Crystal record: FeVO4 (Cmcm)

The starting structure is Materials Project mp-18949.

VASP relaxed the atoms and the lattice in PBE+U, with PBE PAW potentials (O, V_pv, Fe_pv), a 520 eV cutoff, Gaussian smearing of 0.05 eV, U = 3.25 eV on V d, U = 5.3 eV on Fe d and 4×4×3 k-points along the computed cell's own vectors. r2SCAN was run once at that geometry, with no U, from the same starting spins. The spins are collinear and spin–orbit coupling is left out, so no moment has an orbital part. An atom's moment is the part within a sphere round it, so the atoms' moments needn't add up to the cell's. In a test, such moments on V to Ni lay typically 0.2 to 0.4 μB from measured ordered moments. In a test, a search of spin orders like the one below ended with antiparallel spins for three in four known antiferromagnets, and with parallel ones for seven in eight ferromagnets.

Computing times, on virtual CPUs of a shared Intel Xeon server
Method | k-points | Work | Runs | Total CPU time
PBE+U (VASP) | 4×4×3 | 1 cell of 24 atoms, relaxed | 8 | 3.2 h
r2SCAN (VASP) | 4×4×3 | 1 cell of 24 atoms, fixed geometry | 1 | 52 min
A total includes any relaxation, mostly from another method's geometry, and further runs for band edges, spin states, other properties or references, whose cells and meshes can differ.

The PBE+U formation energy is against the pure elements, each relaxed by the same method but with no U on V or Fe. It includes the fitted corrections of Wang et al. (2021) that the Materials Project uses: −0.687 eV for each O, −1.700 eV for each V and −2.256 eV for each Fe. In a test on known compounds, such values lay typically 0.05 eV per atom from measured enthalpies, and over 0.18 in one case of ten. It doesn't show whether the crystal is stable against other compounds.

Property | Method and value
Net spin moment of the 24-atom cell | PBE+U gives 0.00 μB, r2SCAN gives 0.00 μB
Formation energy | PBE+U gives −2.072 eV/atom
Volume | PBE+U gives 12.50 Å³ per atom

In PBE+U the state given has antiparallel spins that cancel, and a gap at the computed k-points. Its spins started with sizes of 5 μB on Fe. The cell was doubled to hold this order. The crystal was first relaxed from a start with parallel spins, and two other patterns of signs were then tried at that geometry. The lower lay 24 meV per atom of Fe below the first state, so it was relaxed in its turn and is the one given. The first had parallel spins, with a net moment of 20.00 μB for this cell. An order that wasn't tried may lie lower. The relaxation kept the symmetry of the atoms and their starting spins. Any distortions of under 0.02 Å were then averaged out.

The crystal is orthorhombic (Cmcm). Its 24-atom cell in POSCAR format:
FeVO4
1.0
5.6805 0 0
0 0 6.2726
0 -8.4209 0
O V Fe
16 4 4
Direct
0.2651 0.25 0.9755
0.7349 0.75 0.0245
0.2651 0.75 0.0245
0.7349 0.25 0.9755
0.5 0.466 0.2355
0.5 0.966 0.7645
0.5 0.034 0.2355
0.5 0.534 0.7645
0.7651 0.25 0.4755
0.2349 0.75 0.5245
0.7651 0.75 0.5245
0.2349 0.25 0.4755
0 0.466 0.7355
0 0.966 0.2645
0 0.034 0.7355
0 0.534 0.2645
0.5 0.75 0.6442
0.5 0.25 0.3558
0 0.75 0.1442
0 0.25 0.8558
0.5 0.5 0
0.5 0 0
0 0.5 0.5
0 0 0.5

Spin moments in μB, in the same order of atoms:
PBE+U: 0.00 0.00 0.00 0.00 0.04 −0.04 −0.04 0.04 0.00 0.00 0.00 0.00 −0.04 0.04 0.04 −0.04 0.00 0.00 0.00 0.00 4.31 −4.31 −4.31 4.31
r2SCAN: 0.00 0.00 0.00 0.00 0.06 −0.06 −0.06 0.06 0.00 0.00 0.00 0.00 −0.06 0.06 0.06 −0.06 0.00 0.00 0.00 0.00 4.12 −4.12 −4.12 4.12

The measured lattice constant a is 5.628 Å (quoted by Errandonea and Garg, 2018; one of 2 reports), while PBE+U gives 5.680 Å. The measured lattice constant c is 6.1118 Å (Oka et al., 1996; one of 2 reports), while PBE+U gives 6.273 Å. The measured lattice constant b is 8.272 Å (quoted by Errandonea and Garg, 2018; one of 2 reports), while PBE+U gives 8.421 Å.